Relaxed structures: PbSb2S2Te2

In PbSb2S2Te2, every Sb atom was replaced by As, In or Bi. Each began in the structure of PbSb2S2Te2, and the atoms and the lattice relaxed within its symmetry.

PbBi2S2Te2 (R3m), relaxed in rev-vdW-DF2 (VASP):
{"group": "R3m", "cell": {"a": 4.288, "c": 38.964}, "sites": [["Bi", "3a", 0, 0, 0.1369], ["Bi", "3a", 0, 0, 0.8656], ["Pb", "3a", 0, 0, 0.0024], ["S", "3a", 0, 0, 0.5647], ["S", "3a", 0, 0, 0.7172], ["Te", "3a", 0, 0, 0.2896], ["Te", "3a", 0, 0, 0.4236]]}

PbAs2S2Te2 (R3m), held on the lattice of PbSb2S2Te2, relaxed in rev-vdW-DF2 (VASP):
{"group": "R3m", "cell": {"a": 4.218, "c": 38.301}, "sites": [["As", "3a", 0, 0, 0.1417], ["As", "3a", 0, 0, 0.8541], ["Pb", "3a", 0, 0, 0.0063], ["S", "3a", 0, 0, 0.5474], ["S", "3a", 0, 0, 0.7248], ["Te", "3a", 0, 0, 0.291], ["Te", "3a", 0, 0, 0.4348]]}
